Relaxed structures: Pt3In2

A uniaxial stress strained Pt3In2 along [1-100]. Positive strain is tensile. The atoms and the rest of the lattice relaxed, so that the only stress is the imposed one.

Pt3In2 (P63/mmc), relaxed in r2SCAN (VASP):
{"group": "P6_3/mmc", "cell": {"a": 5.616, "c": 13.859}, "sites": [["In", "2b", 0, 0, 0.25], ["In", "2c", "1/3", "2/3", 0.25], ["In", "4f", "1/3", "2/3", 0.582], ["Pt", "12k", 0.1657, 0.3314, 0.0906]]}

Pt3In2 (P63/mmc), -1% uniaxial strain along [1-100], relaxed in r2SCAN (VASP):
{"group": "Cmcm", "cell": {"a": 5.639, "b": 9.632, "c": 13.888}, "sites": [["In", "4c", 0, 0.0005, 0.25], ["In", "4c", 0, 0.3338, 0.75], ["In", "8f", 0, 0.3338, 0.082], ["Pt", "8f", 0, 0.1656, 0.5903], ["Pt", "16h", 0.2484, 0.0831, 0.0909]]}

Pt3In2 (P63/mmc), -1% uniaxial strain along [1-100], relaxed in PBEsol (VASP):
{"group": "Cmcm", "cell": {"a": 5.606, "b": 9.572, "c": 13.757}, "sites": [["In", "4c", 0, 0.0007, 0.25], ["In", "4c", 0, 0.3337, 0.75], ["In", "8f", 0, 0.3338, 0.0848], ["Pt", "8f", 0, 0.1657, 0.5887], ["Pt", "16h", 0.2487, 0.0833, 0.0893]]}

Pt3In2 (P63/mmc), -2% uniaxial strain along [1-100], relaxed in r2SCAN (VASP):
{"group": "Cmcm", "cell": {"a": 5.666, "b": 9.534, "c": 13.918}, "sites": [["In", "4c", 0, 0.0014, 0.25], ["In", "4c", 0, 0.3341, 0.75], ["In", "8f", 0, 0.3344, 0.0817], ["Pt", "8f", 0, 0.1652, 0.59], ["Pt", "16h", 0.2482, 0.0835, 0.0913]]}

Pt3In2 (P63/mmc), -2% uniaxial strain along [1-100], relaxed in PBEsol (VASP):
{"group": "Cmcm", "cell": {"a": 5.632, "b": 9.475, "c": 13.779}, "sites": [["In", "4c", 0, 0.0015, 0.25], ["In", "4c", 0, 0.3339, 0.75], ["In", "8f", 0, 0.3345, 0.0848], ["Pt", "8f", 0, 0.1653, 0.5883], ["Pt", "16h", 0.2486, 0.0838, 0.0896]]}

Pt3In2 (P63/mmc), -3% uniaxial strain along [1-100], relaxed in r2SCAN (VASP):
{"group": "Cmcm", "cell": {"a": 5.696, "b": 9.437, "c": 13.946}, "sites": [["In", "4c", 0, 0.0022, 0.25], ["In", "4c", 0, 0.3347, 0.75], ["In", "8f", 0, 0.3348, 0.0815], ["Pt", "8f", 0, 0.1651, 0.5897], ["Pt", "16h", 0.2481, 0.0838, 0.0916]]}

Pt3In2 (P63/mmc), -3% uniaxial strain along [1-100], relaxed in PBEsol (VASP):
{"group": "Cmcm", "cell": {"a": 5.661, "b": 9.378, "c": 13.802}, "sites": [["In", "4c", 0, 0.0024, 0.25], ["In", "4c", 0, 0.3344, 0.75], ["In", "8f", 0, 0.335, 0.0847], ["Pt", "8f", 0, 0.1651, 0.5879], ["Pt", "16h", 0.2484, 0.0841, 0.0899]]}

Pt3In2 (P63/mmc), -3% uniaxial strain along [1-100], other dimensions held, relaxed in r2SCAN (VASP):
{"group": "Cmcm", "cell": {"a": 5.617, "b": 9.437, "c": 13.868}, "sites": [["In", "4c", 0, 0.0015, 0.25], ["In", "4c", 0, 0.3341, 0.75], ["In", "8f", 0, 0.3344, 0.0837], ["Pt", "8f", 0, 0.1654, 0.5896], ["Pt", "16h", 0.2485, 0.0837, 0.0909]]}

Pt3In2 (P63/mmc), -3% uniaxial strain along [1-100], other dimensions held, relaxed in PBEsol (VASP):
{"group": "Cmcm", "cell": {"a": 5.582, "b": 9.378, "c": 13.731}, "sites": [["In", "4c", 0, 0.0016, 0.25], ["In", "4c", 0, 0.334, 0.75], ["In", "8f", 0, 0.3345, 0.0872], ["Pt", "8f", 0, 0.1655, 0.5879], ["Pt", "16h", 0.2489, 0.0839, 0.0893]]}
